Relaxed structures: HfVSi2O7

One point defect at a time was put into HfVSi2O7: O vacancy (site 2 of 4); He interstitial. The perfect cell has 33 atoms. Its lattice was held, and the atoms relaxed.

A neutral O vacancy (site 2 of 4) in HfVSi2O7 (C2), 33-atom cell, spin-polarized, relaxed in HSE06:
32
Lattice="-5.5454 0 -4.5865 -4.244 -4.2652 4.6261 -4.244 4.2652 4.6261" pbc="T T T"
O -7.042 1.56 -1.237
O -7.729 -1.361 -0.948
O -4.684 0.288 -0.942
V -3.234 -1.071 0.027
Hf -6.524 -0.028 0.02
O -5.28 -1.334 1.017
O -1.839 0.263 1.018
O -8.306 0.269 1.061
O -8.525 2.931 1.05
O -9.331 -2.688 1.339
Si -5.471 -2.696 1.909
Si -8.731 1.578 1.933
Si -2.249 1.583 1.89
O -3.822 1.509 2.19
O -10.275 1.44 2.318
O -7.006 -2.767 2.369
Si -5.42 1.613 2.556
Si -8.555 -2.677 2.769
Si -11.804 1.529 2.792
O -4.67 -2.7 3.332
O -7.969 1.598 3.363
O -5.682 0.288 3.57
O -5.479 2.926 3.625
O -8.763 -1.333 3.679
O -12.148 0.226 3.704
V -4.251 -1.065 4.616
Hf -7.471 0.006 4.624
Hf -4.251 4.241 4.618
V -10.732 -1.166 4.766
O -6.237 -1.328 5.622
O -9.368 0.263 5.631
O -7.055 1.551 5.956

A neutral O vacancy (site 2 of 4) in HfVSi2O7 (C2), 33-atom cell, spin-polarized, relaxed in PBEsol:
32
Lattice="-5.5003 0 -4.6311 -4.1957 -4.2148 4.6543 -4.1957 4.2148 4.6543" pbc="T T T"
O -6.969 1.544 -1.258
O -4.611 0.237 -0.979
O -7.731 -1.326 -0.941
V -3.202 -1.089 0.021
Hf -6.458 -0.027 0.018
O -5.157 -1.304 0.991
O -1.849 0.22 1.036
O -8.39 2.901 1.018
O -8.265 0.219 1.069
O -9.268 -2.656 1.334
Si -5.39 -2.658 1.904
Si -8.632 1.561 1.929
Si -2.212 1.571 1.898
O -3.797 1.594 2.175
O -10.177 1.536 2.346
O -6.933 -2.622 2.361
Si -5.404 1.609 2.55
Si -8.487 -2.642 2.775
Si -11.717 1.517 2.811
O -4.599 -2.677 3.348
O -7.85 1.575 3.363
O -5.592 0.251 3.569
O -8.725 -1.317 3.726
O -12.003 0.184 3.715
O -5.476 2.897 3.673
V -4.192 -1.069 4.633
Hf -7.379 -0.008 4.644
Hf -4.207 4.176 4.651
V -10.603 -1.224 4.817
O -6.107 -1.306 5.627
O -9.295 0.221 5.66
O -6.998 1.522 5.994

A neutral O vacancy (site 2 of 4) in HfVSi2O7 (C2), 33-atom cell, spin-polarized, relaxed in r2SCAN:
32
Lattice="-5.5584 0 -4.5947 -4.2425 -4.2425 4.6205 -4.2425 4.2425 4.6205" pbc="T T T"
O -7.058 1.558 -1.245
O -7.756 -1.35 -0.958
O -4.692 0.272 -0.965
V -3.239 -1.061 0.024
Hf -6.53 -0.029 0.012
O -5.268 -1.323 1.007
O -1.838 0.252 1.027
O -8.523 2.916 1.039
O -8.315 0.252 1.063
O -9.339 -2.666 1.321
Si -5.472 -2.68 1.905
Si -8.741 1.566 1.927
Si -2.247 1.579 1.89
O -3.825 1.52 2.176
O -10.287 1.441 2.306
O -7.01 -2.734 2.358
Si -5.425 1.616 2.535
Si -8.563 -2.661 2.75
Si -11.817 1.518 2.775
O -4.671 -2.683 3.329
O -7.979 1.594 3.358
O -5.688 0.279 3.54
O -5.492 2.914 3.623
O -8.782 -1.326 3.674
O -12.156 0.21 3.683
V -4.245 -1.049 4.604
Hf -7.472 0.002 4.611
Hf -4.247 4.213 4.615
V -10.729 -1.187 4.774
O -6.22 -1.316 5.607
O -9.372 0.25 5.626
O -7.054 1.542 5.945

A neutral O vacancy (site 2 of 4) in HfVSi2O7 (C2), 33-atom cell, spin-polarized, relaxed in r2SCAN+D3(BJ)-ATM:
32
Lattice="-5.5549 0 -4.5916 -4.2342 -4.2307 4.6106 -4.2342 4.2307 4.6106" pbc="T T T"
O -7.053 1.554 -1.245
O -7.751 -1.345 -0.96
O -4.686 0.267 -0.971
V -3.235 -1.055 0.023
Hf -6.521 -0.03 0.009
O -5.254 -1.317 1.002
O -1.834 0.246 1.028
O -8.508 2.908 1.033
O -8.304 0.245 1.061
O -9.326 -2.658 1.309
Si -5.461 -2.671 1.9
Si -8.728 1.561 1.921
Si -2.243 1.575 1.886
O -3.821 1.522 2.164
O -10.274 1.44 2.295
O -7 -2.718 2.35
Si -5.421 1.612 2.522
Si -8.552 -2.653 2.738
Si -11.803 1.513 2.762
O -4.662 -2.675 3.323
O -7.967 1.59 3.35
O -5.679 0.275 3.525
O -5.488 2.907 3.611
O -8.775 -1.321 3.663
O -12.137 0.204 3.668
V -4.234 -1.042 4.593
Hf -7.459 -0.002 4.599
Hf -4.239 4.197 4.605
V -10.713 -1.185 4.761
O -6.202 -1.31 5.595
O -9.357 0.246 5.614
O -7.043 1.538 5.93

A neutral He interstitial in HfVSi2O7 (C2), 33-atom cell, spin-polarized, relaxed in HSE06:
34
Lattice="-5.5454 0 -4.5865 -4.244 -4.2652 4.6261 -4.244 4.2652 4.6261" pbc="T T T"
O -6.934 1.607 -1.348
O -7.588 -1.452 -0.97
O -4.593 0.267 -1.04
V -9.702 -1.111 -0.054
V -3.266 -1.097 -0.024
Hf -0.153 -0.06 0.022
Hf -6.466 0.053 -0.042
O -2.003 0.337 0.949
O -5.194 -1.272 0.962
O -8.35 0.216 0.964
O -6.038 1.662 1.161
O -9.349 2.686 1.191
O -9.35 -2.716 1.302
Si -5.393 -2.666 1.797
Si -2.208 1.676 1.834
He -7.287 3.538 1.788
Si -8.926 1.355 1.974
O -6.957 -2.795 2.08
O -3.739 1.819 2.274
Si -5.303 1.7 2.615
Si -8.442 -2.727 2.652
O -10.281 0.765 2.711
Si -11.808 1.382 2.876
O -4.685 -2.689 3.254
O -7.94 1.557 3.252
O -5.544 0.35 3.507
O -5.642 3.022 3.51
O -8.475 -1.387 3.59
O -12.339 0.136 3.8
V -10.4 -0.899 4.231
Hf -7.327 0.047 4.571
O -6.107 -1.278 5.549
O -9.195 0.332 5.496
O -6.849 1.533 5.951

A neutral He interstitial in HfVSi2O7 (C2), 33-atom cell, spin-polarized, relaxed in PBEsol:
34
Lattice="-5.5003 0 -4.6311 -4.1957 -4.2148 4.6543 -4.1957 4.2148 4.6543" pbc="T T T"
O -6.859 1.589 -1.368
O -4.529 0.214 -1.066
O -7.547 -1.439 -0.958
V -9.593 -1.11 -0.072
Hf -6.403 0.046 -0.054
V -3.227 -1.117 -0.028
Hf -0.182 -0.067 0.03
O -5.098 -1.235 0.95
O -8.269 0.168 0.975
O -2.037 0.317 0.961
O -5.991 1.668 1.133
O -9.321 2.631 1.187
O -9.282 -2.683 1.301
Si -5.309 -2.63 1.795
Si -2.17 1.682 1.841
He -7.261 3.508 1.771
Si -8.849 1.317 1.983
O -6.88 -2.729 2.061
O -3.699 1.929 2.269
Si -5.261 1.706 2.602
Si -8.362 -2.702 2.659
O -10.183 0.714 2.764
Si -11.724 1.341 2.905
O -7.837 1.561 3.245
O -4.594 -2.655 3.262
O -5.441 0.336 3.498
O -5.638 3.018 3.518
O -8.382 -1.377 3.628
O -12.215 0.078 3.846
V -10.282 -0.895 4.247
Hf -7.226 0.064 4.585
O -9.094 0.306 5.513
O -5.975 -1.241 5.559
O -6.763 1.53 5.998

A neutral He interstitial in HfVSi2O7 (C2), 33-atom cell, spin-polarized, relaxed in r2SCAN:
34
Lattice="-5.5584 0 -4.5947 -4.2425 -4.2425 4.6205 -4.2425 4.2425 4.6205" pbc="T T T"
O -6.947 1.6 -1.353
O -4.597 0.25 -1.059
O -7.598 -1.449 -0.974
V -9.709 -1.095 -0.071
Hf -6.471 0.047 -0.052
V -3.268 -1.092 -0.024
Hf -0.162 -0.06 0.021
O -5.187 -1.261 0.955
O -8.348 0.201 0.964
O -2.014 0.332 0.955
O -6.04 1.663 1.144
O -9.378 2.66 1.175
O -9.363 -2.696 1.287
Si -5.397 -2.652 1.793
Si -2.209 1.676 1.837
He -7.313 3.513 1.767
Si -8.935 1.339 1.968
O -6.964 -2.78 2.05
O -3.741 1.842 2.267
Si -8.446 -2.715 2.632
Si -5.305 1.702 2.598
O -10.286 0.742 2.709
Si -11.813 1.363 2.862
O -7.946 1.56 3.24
O -4.697 -2.667 3.253
O -5.54 0.348 3.488
O -5.661 3.021 3.494
O -8.476 -1.383 3.582
O -12.356 0.119 3.783
V -10.401 -0.899 4.228
Hf -7.323 0.05 4.56
O -6.089 -1.261 5.543
O -9.188 0.319 5.494
O -6.837 1.532 5.945

A neutral He interstitial in HfVSi2O7 (C2), 33-atom cell, spin-polarized, relaxed in r2SCAN+D3(BJ)-ATM:
34
Lattice="-5.5549 0 -4.5916 -4.2342 -4.2307 4.6106 -4.2342 4.2307 4.6106" pbc="T T T"
O -6.941 1.596 -1.353
O -4.593 0.244 -1.065
O -7.592 -1.445 -0.979
V -9.695 -1.089 -0.081
Hf -6.462 0.044 -0.056
V -3.264 -1.088 -0.025
Hf -0.166 -0.061 0.021
O -5.177 -1.255 0.952
O -8.334 0.194 0.961
O -2.015 0.33 0.956
O -6.032 1.662 1.135
O -9.369 2.649 1.166
O -9.354 -2.687 1.278
Si -5.388 -2.645 1.787
Si -2.203 1.675 1.835
He -7.307 3.501 1.761
O -6.956 -2.772 2.034
Si -8.922 1.333 1.961
O -3.734 1.852 2.261
Si -8.435 -2.709 2.62
Si -5.297 1.701 2.588
O -10.271 0.736 2.702
Si -11.797 1.357 2.849
O -4.692 -2.658 3.247
O -7.933 1.557 3.23
O -5.527 0.345 3.475
O -5.659 3.017 3.482
O -8.462 -1.381 3.573
O -12.34 0.114 3.769
V -10.386 -0.897 4.218
Hf -7.308 0.048 4.547
O -6.07 -1.253 5.53
O -9.171 0.314 5.482
O -6.822 1.529 5.93
